Crystal record: Cu2ZrAs2 (P-3m1)

Cu2ZrAs2 was built from Cu2HfAs2 (P-3m1) by replacing Hf by Zr.

We optimised the atoms and lattice with plane-wave r2SCAN, keeping the symmetry. For comparison we relaxed it with the hybrid HSE06, PBEsol and the machine-learned potential MACE-MPA-0.

Computing times, on virtual CPUs of a shared AMD EPYC server
Method | k-points | One run
r2SCAN | 10×10×6 | 35 s on 1 CPU
PBEsol | 10×10×6 | 23 s on 1 CPU
r2SCAN+D3(BJ)+SOC | 10×10×6 | 59 s on 1 CPU
HSE06 | 8×8×5 | 29 s on 4 CPUs
HSE12s | 8×8×5 | 34 s on 4 CPUs
MACE-MPA-0 | n/a | under 1 s on 1 CPU
One run is the wall time to compute the 5-atom cell from scratch, at fixed geometry with those k-points, plus any analysis of its bands, orbitals and charges, which differs between methods.

HSE06 tends to make a metal's bands too wide and its moments too large, so a GGA is often nearer to measurement. The density of states is a broadened average over interpolated bands, and can be 20% or more from the value at the Fermi level itself.

Property | Method and value
Formation energy (eV/atom) | r2SCAN gives −0.585, HSE06 gives −0.622, PBEsol gives −0.499, MACE-MPA-0 gives −0.471
Volume per atom (Å³) | r2SCAN gives 17.12, HSE06 gives 17.24, PBEsol gives 16.68, MACE-MPA-0 gives 17.31
Bulk modulus (GPa) | HSE06 gives 113, PBEsol gives 125, MACE-MPA-0 gives 100
Density of states at E_F (states/eV per atom) | r2SCAN gives 0.14, HSE06 gives 0.11, PBEsol gives 0.17
Shear modulus (GPa) | HSE06 gives 50, PBEsol gives 36, MACE-MPA-0 gives 26
Debye temperature from elasticity (K) | HSE06 gives 341, PBEsol gives 291, MACE-MPA-0 gives 250
Highest phonon at Γ (cm⁻¹) | r2SCAN gives 231, HSE06 gives 226, PBEsol gives 247, MACE-MPA-0 gives 228

It has no band gap in r2SCAN, and the states at the Fermi level are mainly Zr d and As p. It has none in HSE06 or HSE12s either.

At 0 K, r2SCAN finds no imaginary vibration at the zone centre.

The crystal is trigonal (P-3m1). Its primitive cell in POSCAR format:
Cu2ZrAs2
1.0
3.9458 0 0
-1.9729 3.4172 0
0 0 6.3501
Cu As Zr
2 2 1
Direct
0.3333 0.6667 0.3614
0.6667 0.3333 0.6386
0.3333 0.6667 0.7514
0.6667 0.3333 0.2486
0 0 0